Relaxed structures: TiGe3Si2N8

In TiGe3Si2N8, one N atom in 24 (site 2 of 8) was replaced by C or S. All runs used one cell of 42 atoms, in which the atoms and the lattice relaxed.

C substituting for N (site 2 of 8) in TiGe3Si2N8 (Pm), 1 in 24, spin-polarized, relaxed in PBEsol:
42
Lattice="7.9495 0 0.0739 -3.91 0 6.9664 0 -9.0921 0" pbc="T T T"
N 2.477 -7.577 0.244
N 2.567 -4.542 0.198
N 2.567 -1.52 0.198
Ge 2.549 -6.055 1.256
Ge 2.543 -3.031 1.254
Ge 2.549 -0.006 1.256
Ge 5.688 -3.031 1.739
Ge 5.695 -6.054 1.76
Ge 5.695 -0.007 1.76
N 6.628 -7.577 2.161
N 6.607 -4.537 2.225
N 6.607 -1.524 2.225
N 1.038 -6.042 2.342
N 1.038 -0.019 2.342
N 3.986 -6.057 2.425
N 1.038 -3.031 2.375
N 3.98 -3.031 2.419
N 3.986 -0.005 2.425
Si 0.27 -7.577 2.799
Si 0.249 -4.548 2.847
Si 0.249 -1.514 2.847
Si 3.777 -3.031 4.148
Si 3.785 -6.057 4.152
Si 3.785 -0.004 4.152
C 0.063 -7.577 4.61
N 3.053 -7.577 4.621
N -0.003 -4.586 4.566
N 3.008 -4.544 4.615
N -0.003 -1.476 4.566
N 3.008 -1.517 4.615
N -2.619 -6.057 4.874
N -2.605 -3.031 4.852
N -2.619 -0.005 4.874
Ge -1.684 -4.55 5.322
Ge -1.684 -1.512 5.322
Ge -1.68 -7.577 5.352
Ti 1.485 -4.55 5.785
Ti 1.485 -1.512 5.785
Ti 1.608 -7.577 5.863
N 1.561 -6.029 6.902
N 1.543 -3.031 6.872
N 1.561 -0.032 6.902

S substituting for N (site 2 of 8) in TiGe3Si2N8 (Pm), 1 in 24, spin-polarized, relaxed in PBEsol:
42
Lattice="8.0191 0 0.0361 -3.9778 0 7.0414 0 -9.1095 0" pbc="T T T"
N 2.58 -4.547 0.163
N 2.58 -1.526 0.163
N 2.393 -7.591 0.269
Ge 2.558 -6.035 1.244
Ge 2.547 -3.037 1.234
Ge 2.558 -0.038 1.244
Ge 5.712 -3.037 1.69
Ge 5.703 -6.03 1.785
Ge 5.703 -0.043 1.785
N 6.645 -7.591 2.155
N 1.01 -6.036 2.297
N 6.621 -4.529 2.268
N 1.022 -3.037 2.347
N 6.621 -1.544 2.268
N 1.01 -0.037 2.297
N 3.983 -9.107 2.422
N 3.983 -6.076 2.422
N 3.998 -3.037 2.395
Si 0.266 -7.591 2.621
Si 0.218 -4.531 2.877
Si 0.218 -1.542 2.877
Si 3.787 -6.038 4.148
Si 3.792 -3.037 4.138
Si 3.787 -0.035 4.148
N -0.018 -4.536 4.59
N 3.012 -4.545 4.601
N -0.018 -1.537 4.59
N 3.012 -1.528 4.601
S 0.123 -7.591 4.745
N 3.162 -7.591 4.662
N -2.673 -6.039 4.903
N -2.658 -3.037 4.894
N -2.673 -0.034 4.903
Ge -1.691 -4.538 5.339
Ge -1.691 -1.535 5.339
Ge -1.941 -7.591 5.506
Ti 1.478 -4.572 5.806
Ti 1.478 -1.501 5.806
Ti 1.967 -7.591 6.146
N 1.551 -3.037 6.902
N 1.573 -5.989 7.019
N 1.573 -0.084 7.019
